Computed properties of La6In2AlGe (F222)

La6In2AlGe was built from La3InGa (Fmmm) by replacing 50% of the Ga by Ge in an ordered pattern, then replacing Ga by Al.

Method
r2SCAN: meta-GGA DFT, gave the structure
HSE06: hybrid DFT, relaxed for itself
PBEsol: plane-wave DFT, relaxed for itself
SevenNet-0: machine-learned potential, relaxed for itself

Computing times, on virtual CPUs of a shared AMD EPYC server
Method | k-points | One run
r2SCAN | 6×6×6 | 2.8 min on 1 CPU
PBEsol | 6×6×6 | 2.9 min on 1 CPU
r2SCAN+SOC | 6×6×6 | 3.7 min on 2 CPUs
HSE06 | 6×6×6 | 86 s on 12 CPUs
HSE12 | 6×6×6 | 94 s on 12 CPUs
SevenNet-0 | n/a | under 1 s on 1 CPU
One run is the wall time to compute the 10-atom cell from scratch, at fixed geometry with those k-points, plus any analysis of its bands, orbitals and charges, which differs between methods.

A machine-learned potential finds that this structure, once disturbed, distorts and gains at least 9 meV per atom. HSE06 tends to make a metal's bands too wide and its moments too large, so a GGA is often nearer to measurement. The density of states is a broadened average over interpolated bands, and can be 20% or more from the value at the Fermi level itself.

Structure
The crystal is orthorhombic (F222). Its primitive cell in extended XYZ format, in Å:
10
Lattice="0 4.8762 8.5388 3.6688 0 8.5388 3.6688 4.8762 0" pbc="T T T"
Ge 1.834 2.438 4.269
Al 5.503 7.314 12.808
In 1.434 4.876 8.539
In 5.903 4.876 8.539
La 3.669 4.876 3.25
La 3.669 4.876 13.827
La 3.69 6.832 6.875
La 3.69 2.92 10.203
La 3.648 2.92 6.875
La 3.648 6.832 10.203

Properties
Property | r2SCAN | HSE06 | PBEsol | SevenNet-0
Formation energy (eV/atom) | −0.565 | −0.556 | −0.469 | −0.492
Volume per atom (Å³) | 30.55 | 30.63 | 29.02 | 31.14
Density of states at E_F (states/eV per atom) | 0.70 | 0.60 | 0.81 | n/a
Highest phonon at Γ (cm⁻¹) | n/a | n/a | 243 | 203

It has no band gap in r2SCAN, and the states at the Fermi level are mainly La d. It has none in HSE06 or HSE12 either.

Stability
At 0 K, PBEsol finds it unstable, with imaginary vibration at the zone centre (down to 50i cm⁻¹).